Relaxed structures from a DFT study of As on Cu's site in Cu2O (Pn-3m)

They can include metastable forms and reference structures, such as a clean host or a free molecule. Learned potentials proposed many of the starting structures, and made any amorphous part.

A periodic cell (AsCu35O18, charge +2), relaxed in r2SCAN:
54
Lattice="0 -4.2466 -8.4931 -8.4931 0 4.2466 -4.2466 8.4931 0" pbc="T T T"
O -3.224 1.108 -7.513
Cu -4.225 2.234 -6.465
Cu -6.265 4.254 -6.471
Cu -4.208 -2.139 -6.434
Cu -2.205 0.05 -6.407
O -5.267 -1.064 -5.389
O -1.135 -1.016 -5.367
O -5.227 3.266 -5.33
O -9.507 3.271 -5.244
Cu -4.25 0.034 -4.329
Cu -6.301 2.191 -4.295
Cu -10.689 2.269 -4.254
Cu -2.119 -2.064 -4.225
Cu -6.213 -2.036 -4.151
Cu -8.436 0.044 -4.239
Cu -2.125 2.116 -4.24
Cu -4.168 4.248 -4.196
As -12.71 4.257 -4.239
Cu -8.42 4.306 -4.185
O -3.237 1.085 -3.214
O -7.383 1.155 -3.232
O -7.281 -3.065 -3.061
O -7.355 5.348 -3.121
Cu -2.249 -0.1 -2.215
Cu -6.401 0.029 -2.157
Cu -4.323 6.249 -2.158
Cu -4.251 -2.107 -2.106
Cu -8.381 -1.982 -2.063
Cu -8.434 2.149 -2.111
Cu -4.303 2.101 -2.123
Cu -6.331 4.247 -2.063
Cu -10.467 4.361 -2.005
O -5.41 7.347 -1.16
O -5.384 -1.066 -1.086
O -5.34 3.113 -1.006
O -9.505 3.15 -1.012
Cu -6.497 6.325 -0.082
Cu -8.557 0.001 -0.03
Cu -4.286 -0.036 -0.041
Cu -2 1.995 0.017
Cu -4.268 4.218 -0.014
Cu -10.615 6.325 0.002
Cu -6.419 2.075 0.058
Cu -8.492 4.222 0.082
O -3.187 0.999 1.01
O -7.481 0.982 1.089
O -11.592 5.265 1.14
O -7.467 5.332 1.122
Cu -6.375 4.253 2.117
Cu -6.433 0.004 2.231
Cu -8.468 2.027 2.222
Cu -10.516 4.204 2.175
Cu -8.51 6.405 2.182
O -9.477 3.151 3.263

A periodic cell (AsCu35O18, atomic moments summing to 1.7 μB), relaxed in r2SCAN:
54
Lattice="0 -4.2466 -8.4931 -8.4931 0 4.2466 -4.2466 8.4931 0" pbc="T T T"
O -3.199 1.054 -7.474
Cu -4.23 2.216 -6.483
Cu -6.257 4.251 -6.471
Cu -4.212 -2.137 -6.412
Cu -2.152 0.024 -6.388
O -5.249 -1.041 -5.372
O -1.109 -1.034 -5.316
O -9.554 3.228 -5.282
O -5.264 3.206 -5.321
Cu -4.236 0.039 -4.291
Cu -6.33 2.145 -4.281
Cu -10.711 2.221 -4.258
As -8.492 -4.245 -4.245
Cu -2.13 -2.11 -4.238
Cu -6.21 -2.018 -4.158
Cu -8.477 0.03 -4.239
Cu -4.204 4.234 -4.24
Cu -8.48 4.267 -4.232
O -7.39 1.091 -3.219
O -3.228 1.111 -3.199
O -7.407 5.302 -3.174
O -7.256 -3.031 -3.048
Cu -2.264 -0.098 -2.215
Cu -4.34 6.26 -2.211
Cu -6.367 0.015 -2.139
Cu -8.441 2.11 -2.128
Cu -4.291 2.137 -2.119
Cu -6.361 4.231 -2.112
Cu -8.489 6.367 -2.126
Cu -8.389 -2.01 -2.035
Cu -10.468 4.345 -2.032
O -5.476 7.279 -1.199
O -5.321 -1.058 -1.077
O -9.508 3.133 -1.049
O -5.341 3.157 -1.029
Cu -6.524 6.267 -0.091
Cu -8.53 0.014 -0.009
Cu -4.253 -0.02 -0.015
Cu -2.023 2.029 0.008
Cu -10.614 2.121 -0.002
Cu -6.401 2.103 0.031
Cu -8.498 4.209 0.039
Cu -4.254 4.219 -0.011
Cu -10.601 6.357 -0.011
O -3.183 1.025 1.034
O -7.469 1.043 1.07
O -11.624 5.281 1.067
O -7.49 5.292 1.123
Cu -10.578 4.226 2.139
Cu -6.369 4.246 2.12
Cu -6.465 0.003 2.21
Cu -8.499 2.026 2.24
Cu -8.526 6.387 2.166
O -9.531 3.194 3.224

A periodic cell (AsCu35O18, charge -2), relaxed in r2SCAN:
54
Lattice="0 -4.2466 -8.4931 -8.4931 0 4.2466 -4.2466 8.4931 0" pbc="T T T"
O -3.188 1.134 -7.237
Cu -5.656 4.308 -6.864
Cu -4.192 -2.115 -6.348
Cu -2.123 -0.004 -6.272
Cu -4.379 2.127 -6.178
O -5.231 -0.925 -5.411
O -9.658 3.237 -5.418
O -1.044 -1.068 -5.22
O -5.558 3.203 -5.196
Cu -8.624 -0.092 -4.341
Cu -8.6 4.22 -4.29
Cu -4.333 4.212 -4.283
Cu -2.143 -2.13 -4.194
Cu -6.178 -1.938 -4.22
Cu -4.211 0.04 -4.218
Cu -6.585 2.098 -4.204
Cu -2.211 2.082 -4.223
Cu -10.797 2.316 -4.194
As -12.535 4.184 -4.196
O -7.555 0.898 -3.214
O -7.487 5.238 -3.233
O -3.186 1.041 -3.066
O -7.069 -2.92 -2.971
Cu -4.277 6.21 -2.293
Cu -2.133 -0.149 -2.144
Cu -6.343 0.016 -2.135
Cu -8.561 2 -2.145
Cu -6.378 4.262 -2.131
Cu -8.43 6.383 -2.121
Cu -8.359 -2.043 -1.997
Cu -4.223 2.154 -2.043
Cu -10.376 4.336 -2.024
O -5.355 7.165 -1.184
O -5.179 -0.946 -1.072
O -9.551 3.054 -1.022
O -5.213 3.331 -1.046
Cu -6.361 2.294 -0.054
Cu -8.503 4.218 -0.062
Cu -6.474 6.267 -0.068
Cu -10.532 6.454 -0.073
Cu -8.463 0.096 -0.006
Cu -2.176 2.17 0.048
Cu -4.168 0.065 0.093
Cu -4.152 4.317 0.105
O -11.623 5.296 0.862
O -7.484 1.303 0.968
O -7.542 5.305 1.065
O -3.094 1.028 1.218
Cu -6.384 0.174 1.99
Cu -10.629 4.26 2.009
Cu -6.352 4.361 2.084
Cu -8.633 6.356 2.088
Cu -8.462 1.573 2.71
O -9.658 3.13 3.048

A periodic cell (AsCu35O18, charge -1, atomic moments summing to 0.9 μB), relaxed in r2SCAN:
54
Lattice="0 -4.2466 -8.4931 -8.4931 0 4.2466 -4.2466 8.4931 0" pbc="T T T"
O -3.188 1.162 -7.267
Cu -5.683 4.271 -6.835
Cu -4.163 -2.113 -6.369
Cu -6.357 0.101 -6.398
Cu -2.118 0.017 -6.299
Cu -4.371 2.097 -6.161
O -5.22 -0.945 -5.421
O -9.697 3.268 -5.372
O -1.058 -1.075 -5.255
O -5.529 3.193 -5.188
Cu -8.599 -0.104 -4.332
Cu -8.59 4.236 -4.272
Cu -4.315 4.208 -4.265
Cu -2.142 -2.125 -4.204
Cu -6.163 -1.94 -4.211
Cu -4.208 0.032 -4.23
Cu -6.58 2.099 -4.202
Cu -2.195 2.1 -4.218
Cu -10.816 2.354 -4.18
As -12.595 4.23 -4.225
O -7.559 0.911 -3.206
O -7.474 5.25 -3.222
O -3.187 1.045 -3.084
O -7.117 -2.955 -3.025
Cu -4.293 6.22 -2.278
Cu -2.146 -0.153 -2.163
Cu -4.191 -2.108 -2.121
Cu -6.349 0.01 -2.14
Cu -8.55 2.02 -2.132
Cu -6.366 4.27 -2.124
Cu -8.349 -2.04 -2.007
Cu -4.214 2.159 -2.048
Cu -10.405 4.358 -2.013
O -5.364 7.192 -1.165
O -5.2 -0.959 -1.071
O -9.54 3.092 -1.013
O -5.203 3.33 -1.049
Cu -6.339 2.276 -0.068
Cu -6.494 6.274 -0.058
Cu -10.545 6.441 -0.059
Cu -8.474 0.078 -0.04
Cu -2.135 2.099 0.045
Cu -8.509 4.24 -0.006
Cu -4.179 0.043 0.091
Cu -4.161 4.331 0.095
O -7.467 1.265 0.933
O -11.621 5.289 0.903
O -7.549 5.338 1.115
O -3.083 0.997 1.207
Cu -6.357 0.172 1.957
Cu -10.617 4.206 2.004
Cu -8.66 6.384 2.135
Cu -8.449 1.606 2.622
O -9.635 3.101 3.074

A periodic cell (AsCu35O18, charge +1, atomic moments summing to 0.8 μB), relaxed in r2SCAN:
54
Lattice="0 -4.2466 -8.4931 -8.4931 0 4.2466 -4.2466 8.4931 0" pbc="T T T"
O -3.225 1.101 -7.512
Cu -4.228 2.253 -6.495
Cu -6.274 4.261 -6.457
Cu -4.226 -2.136 -6.421
Cu -2.201 0.052 -6.41
O -5.27 -1.057 -5.372
O -1.145 -1.007 -5.353
O -9.492 3.258 -5.262
O -5.223 3.261 -5.331
Cu -4.246 0.038 -4.318
Cu -10.667 2.244 -4.262
Cu -6.302 2.188 -4.301
As -8.466 -4.235 -4.238
Cu -2.122 -2.074 -4.228
Cu -8.44 0.049 -4.235
Cu -2.124 2.12 -4.241
Cu -4.164 4.246 -4.206
Cu -8.425 4.301 -4.199
Cu -6.216 -2.037 -4.141
O -3.236 1.095 -3.208
O -7.374 1.15 -3.229
O -7.363 5.341 -3.128
O -7.28 -3.044 -3.034
Cu -2.255 -0.095 -2.21
Cu -4.314 6.242 -2.17
Cu -4.248 -2.11 -2.108
Cu -8.4 -1.973 -2.05
Cu -6.395 0.03 -2.148
Cu -8.429 2.145 -2.115
Cu -4.305 2.109 -2.115
Cu -6.333 4.245 -2.075
Cu -10.461 4.354 -2.016
O -5.417 7.327 -1.186
O -5.372 -1.065 -1.085
O -9.502 3.146 -1.018
O -5.349 3.117 -1.006
Cu -6.491 6.32 -0.091
Cu -8.561 0.007 -0.021
Cu -4.282 -0.031 -0.035
Cu -2.022 2.016 0.022
Cu -4.269 4.213 -0.012
Cu -10.611 6.335 0.004
Cu -6.419 2.075 0.063
Cu -8.488 4.216 0.076
O -3.204 1.01 1.023
O -7.488 0.99 1.091
O -11.585 5.262 1.127
O -7.455 5.321 1.111
Cu -6.37 4.25 2.12
Cu -6.426 0.002 2.219
Cu -10.522 4.205 2.176
Cu -8.485 6.399 2.174
Cu -8.475 2.008 2.25
O -9.479 3.161 3.264

A periodic cell (AsCu35O18, atomic moments summing to 1.7 μB), relaxed in r2SCAN:
54
Lattice="0 -4.2466 -8.4931 -8.4931 0 4.2466 -4.2466 8.4931 0" pbc="T T T"
O -3.212 1.083 -7.484
Cu -4.209 -2.122 -6.475
Cu -4.26 2.244 -6.501
Cu -2.191 0.035 -6.394
Cu -6.375 4.249 -6.411
O -5.27 -1.067 -5.42
O -1.138 -1.042 -5.358
O -9.56 3.243 -5.306
O -5.303 3.218 -5.331
Cu -2.138 -2.123 -4.266
Cu -8.474 0.018 -4.264
Cu -4.269 0.024 -4.338
Cu -2.13 2.122 -4.252
Cu -10.659 2.182 -4.278
Cu -6.362 2.151 -4.288
Cu -4.215 4.223 -4.251
Cu -6.196 -2.046 -4.182
Cu -8.481 4.266 -4.238
O -7.413 1.089 -3.228
O -3.259 1.091 -3.243
O -7.397 5.293 -3.176
O -7.243 -3.033 -3.05
Cu -4.333 6.262 -2.254
Cu -2.275 -0.091 -2.247
Cu -6.388 0.006 -2.155
Cu -4.307 2.125 -2.163
Cu -8.412 -2.004 -2.08
Cu -8.455 2.113 -2.131
Cu -6.348 4.229 -2.109
Cu -8.481 6.362 -2.136
Cu -10.46 4.347 -2.024
O -5.454 7.301 -1.246
O -5.33 -1.063 -1.1
O -9.501 3.139 -1.033
O -5.316 3.151 -1.037
Cu -8.547 0.001 -0.058
Cu -6.485 6.293 -0.114
Cu -4.256 -0.018 -0.048
Cu -1.764 1.796 -0.005
Cu -6.394 2.085 -0.003
Cu -8.487 4.226 0.045
Cu -4.281 4.258 -0.013
Cu -10.599 6.353 -0.024
O -7.486 1.033 1.021
O -3.177 1.036 0.982
O -11.62 5.266 1.044
O -7.469 5.332 1.097
Cu -8.499 2.118 2.109
Cu -10.584 4.219 2.133
Cu -6.375 4.249 2.087
Cu -8.516 6.422 2.132
Cu -6.547 0.004 2.242
O -9.527 3.184 3.201
As -8.463 0.001 4.216

A periodic cell (AsCu35O18, charge -1, atomic moments summing to 0.8 μB), relaxed in r2SCAN:
54
Lattice="0 -4.2466 -8.4931 -8.4931 0 4.2466 -4.2466 8.4931 0" pbc="T T T"
As -4.254 4.13 -8.365
O -3.145 1.057 -7.368
Cu -6.101 4.246 -6.562
Cu -4.138 -2.149 -6.447
Cu -6.299 0.022 -6.339
Cu -2.069 -0.009 -6.338
Cu -4.259 1.989 -6.206
O -5.229 -1.12 -5.382
O -9.71 3.286 -5.391
O -1.044 -1.043 -5.212
O -5.354 3.133 -5.236
Cu -8.532 -0.062 -4.399
Cu -4.232 -0.045 -4.265
Cu -2.173 2.092 -4.291
Cu -8.587 4.252 -4.311
Cu -6.244 -2.068 -4.18
Cu -2.149 -2.139 -4.224
Cu -6.469 2.086 -4.237
Cu -10.872 2.354 -4.246
Cu -4.262 4.221 -4.238
O -7.531 0.963 -3.243
O -3.204 1.043 -3.196
O -7.481 5.243 -3.229
O -7.23 -3.047 -2.981
Cu -2.23 -0.133 -2.178
Cu -6.386 -0.004 -2.168
Cu -6.375 4.223 -2.163
Cu -4.38 6.247 -2.201
Cu -8.505 2.054 -2.141
Cu -4.22 2.133 -2.136
Cu -8.487 6.356 -2.13
Cu -8.369 -2.034 -1.974
Cu -10.433 4.331 -1.992
O -5.252 -0.976 -1.087
O -5.236 3.248 -1.093
O -5.536 7.176 -1.136
O -9.487 3.113 -1.016
Cu -2.047 2.197 -0.162
Cu -8.494 0.12 0.034
Cu -4.182 0.076 -0.016
Cu -6.355 2.25 -0.036
Cu -4.168 4.246 0.028
Cu -8.495 4.259 0.026
Cu -6.59 6.222 -0.007
Cu -10.588 6.467 -0.03
O -3.03 1.109 0.983
O -7.512 1.322 1.01
O -11.677 5.369 0.972
O -7.529 5.27 1.228
Cu -6.412 0.178 1.984
Cu -10.584 4.279 1.965
Cu -8.625 6.406 2.162
Cu -8.498 1.437 2.748
O -9.486 3.179 2.904

A periodic cell (AsCu35O18, charge -1, atomic moments summing to 0.9 μB), relaxed in r2SCAN:
54
Lattice="0 -4.2466 -8.4931 -8.4931 0 4.2466 -4.2466 8.4931 0" pbc="T T T"
O -3.071 1.042 -7.285
Cu -4.233 -2.089 -6.284
Cu -6.262 0.012 -6.333
Cu -4.19 2.147 -6.271
Cu -6.346 4.261 -6.33
Cu -2.029 -0.033 -6.227
O -5.29 -1.05 -5.154
O -5.27 3.221 -5.201
O -0.989 -1.082 -5.13
Cu -8.598 4.057 -4.444
Cu -2.208 -2.261 -4.343
Cu -10.578 2.065 -4.264
Cu -6.414 -2.137 -4.152
Cu -8.465 0.047 -4.196
Cu -4.253 4.366 -4.151
Cu -4.153 0.002 -4.108
Cu -6.311 2.112 -4.149
O -7.596 5.116 -3.368
O -7.587 -3.236 -3.225
O -7.375 1.035 -3.076
O -3.014 1.049 -3.086
Cu -6.43 4.142 -2.275
Cu -8.43 6.294 -2.156
Cu -4.883 6.312 -2.236
Cu -8.498 -2.128 -2.057
Cu -8.472 2.158 -2.079
Cu -4.109 2.171 -2.107
Cu -10.667 4.307 -2.136
Cu -6.293 -0.055 -2.047
Cu -1.663 0.34 -1.808
O -6.531 6.908 -1.614
O -9.548 3.289 -1.061
O -5.195 3.321 -1.136
O -5.214 -1.124 -1.002
As -4.167 8.107 -0.451
Cu -8.316 4.294 -0.085
Cu -2.117 2.245 -0.007
Cu -6.237 2.267 -0.042
Cu -4.212 0.031 0.057
Cu -8.444 0.12 0.101
Cu -10.543 2.179 0.054
Cu -4.167 4.31 0.065
Cu -10.686 6.473 0.062
Cu -5.871 6.709 0.27
O -7.137 5.316 0.922
O -7.311 1.256 1.049
O -3.146 1.144 1.096
O -11.838 5.561 1.2
Cu -8.304 6.293 1.954
Cu -6.351 0.002 2.059
Cu -8.486 2.294 2.087
Cu -10.73 4.445 2.181
O -9.556 7.215 2.946
O -9.582 3.371 3.158

A periodic cell (AsCu35O18, charge -2), relaxed in r2SCAN:
54
Lattice="0 -4.2466 -8.4931 -8.4931 0 4.2466 -4.2466 8.4931 0" pbc="T T T"
O -2.986 -3.164 -7.244
O -3.185 1.06 -7.233
Cu -6.094 3.674 -7.037
Cu -4.167 -2.146 -6.299
Cu -2.07 -0.075 -6.285
Cu -4.301 2.043 -6.108
O -9.613 3.048 -5.41
O -5.304 -1.048 -5.334
O -0.994 -1.101 -5.178
O -5.464 3.198 -5.204
Cu -8.635 4.12 -4.286
Cu -6.303 -2.077 -4.175
Cu -4.256 -0.027 -4.202
Cu -8.524 0.09 -4.176
Cu -2.219 2.002 -4.159
Cu -10.633 2.074 -4.168
Cu -4.344 4.262 -4.232
Cu -2.142 -2.14 -4.136
Cu -6.452 2.116 -4.125
O -7.553 5.174 -3.252
O -7.354 -3.115 -3.128
O -3.159 0.879 -3.032
O -7.411 1.003 -3.02
Cu -2.051 -0.476 -2.153
Cu -6.383 4.214 -2.158
Cu -8.571 2.066 -2.058
Cu -10.622 4.277 -2.069
Cu -4.579 6.257 -2.1
Cu -8.445 6.362 -2.125
Cu -8.357 -2.058 -2.038
Cu -6.25 -0.004 -1.995
Cu -4.179 2.054 -2.044
O -0.912 0.854 -1.051
O -5.22 3.239 -1.081
O -9.686 3.096 -1.005
O -5.129 -1.035 -0.945
Cu -6.42 6.286 -0.397
As -4.571 7.804 -0.325
Cu -6.272 2.172 -0.006
Cu -4.189 4.312 0.044
Cu -10.591 6.428 0.007
Cu -8.445 0.023 0.118
Cu -4.068 0.05 0.144
Cu -2.08 2.254 0.093
Cu -8.589 4.137 0.065
O -7.41 5.261 0.93
O -11.784 5.412 0.987
O -7.372 1.189 1.084
Cu -8.464 6.32 2.01
Cu -6.29 0.046 2.055
Cu -8.489 2.348 2.101
Cu -6.429 4.197 2.079
Cu -10.724 4.419 2.103
O -9.629 3.439 3.178

A periodic cell (AsCu35O18, atomic moments summing to 1.7 μB), relaxed in r2SCAN:
54
Lattice="0 -4.2466 -8.4931 -8.4931 0 4.2466 -4.2466 8.4931 0" pbc="T T T"
As -4.263 4.139 -8.381
O -3.159 1.068 -7.429
Cu -6.167 4.264 -6.543
Cu -4.193 -2.128 -6.416
Cu -2.108 0.014 -6.357
Cu -6.33 0.017 -6.343
Cu -4.249 2.071 -6.325
O -9.652 3.277 -5.381
O -5.268 -1.091 -5.348
O -1.087 -1.044 -5.253
O -5.321 3.165 -5.294
Cu -8.498 -0.012 -4.325
Cu -4.239 -0.013 -4.273
Cu -6.413 2.107 -4.278
Cu -2.152 2.097 -4.283
Cu -10.835 2.345 -4.274
Cu -8.556 4.262 -4.292
Cu -6.289 -2.059 -4.171
Cu -2.154 -2.141 -4.233
Cu -4.239 4.218 -4.246
O -7.458 1.023 -3.225
O -3.193 1.048 -3.201
O -7.458 5.251 -3.208
O -7.28 -3.068 -3.004
Cu -2.205 -0.124 -2.193
Cu -6.363 0.005 -2.152
Cu -4.356 6.219 -2.199
Cu -8.467 2.069 -2.12
Cu -4.232 2.117 -2.14
Cu -6.369 4.217 -2.14
Cu -8.484 6.355 -2.131
Cu -8.389 -2.035 -1.981
Cu -10.442 4.343 -2.01
O -5.263 -1.008 -1.079
O -5.267 3.196 -1.076
O -5.485 7.208 -1.149
O -9.497 3.122 -1.031
Cu -2.095 2.219 -0.094
Cu -6.577 6.235 -0.061
Cu -8.514 0.08 -0.003
Cu -4.21 0.051 -0.003
Cu -6.375 2.201 0.002
Cu -8.495 4.24 0.024
Cu -4.189 4.228 0.002
Cu -10.583 6.42 -0.025
O -3.097 1.115 1.004
O -7.52 1.222 1.034
O -11.646 5.319 1.001
O -7.507 5.271 1.179
Cu -6.402 0.12 2.001
Cu -10.567 4.243 2.027
Cu -8.581 6.388 2.158
Cu -8.517 1.521 2.688
O -9.48 3.187 3.038

A periodic cell (AsCu35O18, charge -1, atomic moments summing to 0.8 μB), relaxed in r2SCAN:
54
Lattice="0 -4.2466 -8.4931 -8.4931 0 4.2466 -4.2466 8.4931 0" pbc="T T T"
O -3.155 1.014 -7.318
Cu -6.354 4.213 -6.368
Cu -4.256 -2.137 -6.343
Cu -2.048 -0.088 -6.332
Cu -6.378 -0.01 -6.338
Cu -4.232 1.975 -6.167
O -9.655 3.109 -5.418
O -5.324 -1.087 -5.26
O -0.996 -1.126 -5.222
O -5.338 3.13 -5.246
Cu -10.72 2.103 -4.271
Cu -8.584 4.14 -4.338
Cu -6.347 -2.154 -4.15
Cu -2.118 -2.178 -4.176
Cu -4.2 -0.063 -4.205
Cu -8.494 0.111 -4.212
Cu -2.094 2.027 -4.182
Cu -6.386 2.083 -4.167
Cu -4.291 4.252 -4.22
O -7.505 5.153 -3.261
O -7.408 -3.24 -3.15
O -3.069 0.886 -3.105
O -7.402 1.029 -3.05
Cu -6.362 4.183 -2.159
Cu -8.415 -2.177 -2.055
Cu -2.1 -0.492 -2.112
Cu -6.286 -0.046 -2.05
Cu -4.136 2.019 -2.114
Cu -8.456 6.311 -2.147
Cu -8.488 2.11 -2.025
Cu -10.603 4.26 -2.049
Cu -4.564 6.313 -1.989
O -5.2 3.168 -1.121
O -5.206 -1.114 -1.001
O -0.931 0.81 -0.952
O -9.568 3.177 -0.973
Cu -6.455 6.247 -0.436
As -4.665 7.822 -0.132
Cu -8.462 0.024 0.049
Cu -4.136 -0.015 0.038
Cu -6.293 2.15 -0.039
Cu -2.107 2.309 0.016
Cu -4.177 4.218 0.025
Cu -10.646 6.41 0.031
Cu -8.449 4.224 0.076
O -7.418 1.183 1.047
O -7.326 5.353 1.028
O -3.117 1.128 1.083
O -11.836 5.444 1.06
Cu -6.35 0.046 2.022
Cu -8.48 2.322 2.101
Cu -10.721 4.436 2.11
Cu -8.468 6.377 2.052
O -9.586 3.45 3.138

A periodic cell (AsCu35O18, charge +1, atomic moments summing to 0.9 μB), relaxed in r2SCAN:
54
Lattice="0 -4.2466 -8.4931 -8.4931 0 4.2466 -4.2466 8.4931 0" pbc="T T T"
As -4.268 4.143 -8.38
O -3.171 1.081 -7.448
Cu -4.165 -2.143 -6.462
Cu -6.215 4.249 -6.515
Cu -2.109 0.017 -6.391
Cu -6.329 0.021 -6.336
Cu -4.25 2.036 -6.295
O -5.253 -1.119 -5.383
O -1.077 -1.035 -5.289
O -5.306 3.187 -5.308
O -9.662 3.31 -5.333
Cu -8.483 -0.011 -4.337
Cu -4.239 -0.019 -4.312
Cu -6.407 2.135 -4.284
Cu -2.146 2.092 -4.287
Cu -10.802 2.322 -4.268
Cu -8.532 4.288 -4.261
Cu -6.284 -2.068 -4.188
Cu -2.135 -2.108 -4.234
Cu -4.232 4.232 -4.237
O -7.459 1.047 -3.241
O -3.202 1.039 -3.223
O -7.425 5.283 -3.193
O -7.282 -3.099 -3.03
Cu -2.213 -0.125 -2.204
Cu -6.39 0.002 -2.166
Cu -4.234 2.107 -2.152
Cu -4.37 6.251 -2.179
Cu -8.461 2.085 -2.116
Cu -6.351 4.232 -2.125
Cu -8.489 6.362 -2.127
Cu -8.381 -2.046 -2.002
Cu -10.44 4.354 -1.987
O -5.301 -1.02 -1.089
O -5.262 3.181 -1.078
O -5.495 7.238 -1.112
O -9.485 3.132 -1.013
Cu -2.033 2.155 -0.108
Cu -4.23 0.034 -0.03
Cu -8.515 0.084 -0.023
Cu -6.38 2.183 -0.014
Cu -4.197 4.223 -0.005
Cu -6.594 6.236 -0.043
Cu -10.612 6.413 -0.022
Cu -8.499 4.24 0.069
O -3.081 1.072 0.969
O -7.523 1.215 1.03
O -11.66 5.328 1.036
O -7.524 5.292 1.217
Cu -6.433 0.125 2.044
Cu -10.562 4.245 2.039
Cu -8.621 6.399 2.191
Cu -8.507 1.5 2.696
O -9.463 3.178 3.03

A periodic cell (AsCu79O40, charge +2), relaxed in r2SCAN:
120
Lattice="4.2466 8.4931 8.4931 8.4931 -4.2466 8.4931 4.2466 8.4931 -8.4931" pbc="T T T"
Cu 6.399 6.392 -4.248
Cu 4.289 8.521 -4.19
Cu 6.406 10.632 -4.218
O 5.286 5.337 -3.245
O 5.363 9.573 -3.135
Cu 6.339 4.266 -2.183
Cu 4.252 6.413 -2.176
Cu 8.497 6.355 -2.158
Cu 2.17 4.3 -2.144
Cu 6.42 8.487 -2.092
Cu 8.541 10.579 -2.12
Cu 6.369 12.716 -2.143
O 3.223 3.237 -1.08
O 7.485 7.408 -1.05
O 7.422 11.622 -1.101
As 0.009 0.005 0.001
Cu 6.385 2.131 0.01
Cu 8.459 4.229 -0.04
Cu 4.297 4.283 -0.018
Cu 10.728 6.281 0.004
Cu 6.426 6.363 0.023
Cu 4.265 8.503 -0.009
Cu 8.535 8.48 0
Cu 6.374 10.584 -0.004
Cu 8.464 12.695 -0.043
Cu 2.264 2.26 0.143
O 9.576 5.255 1.001
O 9.49 13.828 0.976
O 5.386 1.061 1.124
O 5.348 5.316 1.073
O 5.32 9.537 1.079
O 9.564 9.571 1.054
O 1.19 1.184 1.179
Cu 10.735 4.254 2.021
Cu 8.498 14.989 1.999
Cu 4.288 2.131 2.144
Cu 8.509 2.11 2.138
Cu 6.408 4.249 2.126
Cu 2.156 4.283 2.139
Cu 8.534 6.341 2.07
Cu 4.251 6.368 2.106
Cu 6.388 8.478 2.134
Cu 10.606 8.524 2.142
Cu 8.482 10.609 2.117
Cu 6.351 12.692 2.143
Cu 10.553 12.776 2.053
Cu 2.262 0.142 2.247
Cu 12.863 6.492 2.236
O 7.48 7.404 3.15
O 11.588 11.692 3.12
O 3.255 -1.039 3.236
O 3.205 3.194 3.187
O 7.466 3.189 3.19
O 11.748 3.249 3.179
O 11.645 7.454 3.212
O 7.416 11.638 3.205
Cu 10.687 2.161 4.223
Cu 4.297 4.235 4.231
Cu 6.418 6.355 4.216
Cu 8.485 8.49 4.235
Cu 10.573 10.617 4.217
Cu 8.47 12.734 4.233
Cu 12.66 12.745 4.178
Cu 4.337 -0.009 4.308
Cu 8.545 0.002 4.255
Cu 6.438 2.11 4.27
Cu 8.509 4.253 4.26
Cu 10.595 6.39 4.276
Cu 12.712 8.516 4.267
Cu 6.347 10.573 4.266
O 13.751 13.769 5.246
O 9.605 1.1 5.274
O 5.368 5.294 5.285
O 9.53 5.335 5.334
O 5.277 9.5 5.316
O 9.534 9.552 5.303
O 13.802 9.559 5.311
O 5.417 1.038 5.364
Cu 14.744 12.594 6.244
Cu 4.145 6.258 6.255
Cu 6.46 -0.036 6.432
Cu 8.531 2.123 6.36
Cu 6.408 4.221 6.351
Cu 10.631 4.277 6.354
Cu 8.491 6.408 6.417
Cu 12.764 6.386 6.39
Cu 10.592 8.497 6.371
Cu 8.494 10.63 6.36
Cu 12.715 10.618 6.355
Cu 8.527 -2.233 6.487
Cu 6.29 8.492 6.474
O 15.819 11.561 7.318
O 7.458 3.167 7.427
O 11.704 3.218 7.402
O 11.663 7.436 7.422
O 11.628 11.689 7.383
O 7.532 -1.075 7.51
O 7.452 7.493 7.49
Cu 14.76 10.48 8.362
Cu 8.561 0.06 8.525
Cu 6.387 2.127 8.492
Cu 10.647 2.173 8.484
Cu 8.497 4.246 8.484
Cu 10.589 6.387 8.476
Cu 6.296 6.461 8.473
Cu 8.576 8.508 8.539
Cu 12.716 8.468 8.514
O 9.535 5.326 9.539
O 9.605 1.131 9.584
O 13.789 9.51 9.579
Cu 8.489 2.163 10.617
Cu 10.597 4.246 10.583
Cu 8.513 6.374 10.643
Cu 12.762 6.335 10.653
Cu 10.674 8.481 10.688
O 11.655 3.176 11.638
O 11.726 7.395 11.737
Cu 10.6 2.124 12.718
Cu 12.728 4.231 12.689
Cu 10.615 6.338 12.74
